Crystal record: Ti6SnTe2 (P-62m)

Ti6SnTe2 was modelled from Ti6PtTe2 (P-62m) by replacing Pt by Sn.

Structure relaxed by r2SCAN in our DFT code. Also run on that structure: PBEsol+SOC (VASP). Relaxed separately: PBEsol (our DFT code) and the machine-learned potential PET-OMat-S.

Computing times, on virtual CPUs of a shared AMD EPYC server
Method | k-points | One run
r2SCAN (our DFT code) | 5×5×9 | 90 s on 1 CPU
PBEsol (our DFT code) | 5×5×9 | 62 s on 1 CPU
PBEsol+SOC (VASP) | 5×5×9 | not given
SCAN (VASP) | 5×5×9 | not given
mBEEF (VASP) | 5×5×9 | not given
PET-OMat-S | n/a | under 1 s on 1 CPU
One run is the wall time to compute the 9-atom cell from scratch, at fixed geometry with those k-points, plus any analysis of its bands, orbitals and charges, which differs between methods.

r2SCAN tends to overstate a metal's moments. The density of states is a broadened average over interpolated bands, and can be 20% or more from the value at the Fermi level itself. The spins were started parallel, and another order may lie lower.

The crystal is hexagonal (P-62m). Its primitive cell in extended XYZ format, in Å:
9
Lattice="7.2105 0 0 -3.6052 6.2444 0 0 0 3.7866" pbc="T T T"
Ti 2.963 0 0
Ti 2.124 3.678 0
Ti -1.482 2.566 0
Ti 5.341 0 1.893
Ti 0.935 1.619 1.893
Ti -2.671 4.626 1.893
Te 0 4.163 1.893
Te 3.605 2.081 1.893
Sn 0 0 0

Property | Method and value
Formation energy (eV/atom) | r2SCAN gives −0.399, PBEsol gives −0.403, PET-OMat-S gives −0.358
Spin moment per atom (μB) | r2SCAN gives 0.19, PBEsol gives 0.09, PBEsol+SOC gives 0.10
Volume per atom (Å³) | r2SCAN gives 18.94, PBEsol gives 18.41, PET-OMat-S gives 19.01
Bulk modulus (GPa) | PET-OMat-S gives 110
Density of states at E_F (states/eV per atom) | r2SCAN gives 0.89, PBEsol gives 1.30, PBEsol+SOC gives 1.31
Highest phonon at Γ (cm⁻¹) | PBEsol gives 302, PET-OMat-S gives 303

It has no band gap in r2SCAN, and the states at the Fermi level are mainly Ti d. The hybrid HSE06 in our DFT code has no result, as its electronic state failed the program's own checks.

At 0 K, PBEsol finds a vibration that is very soft or unstable.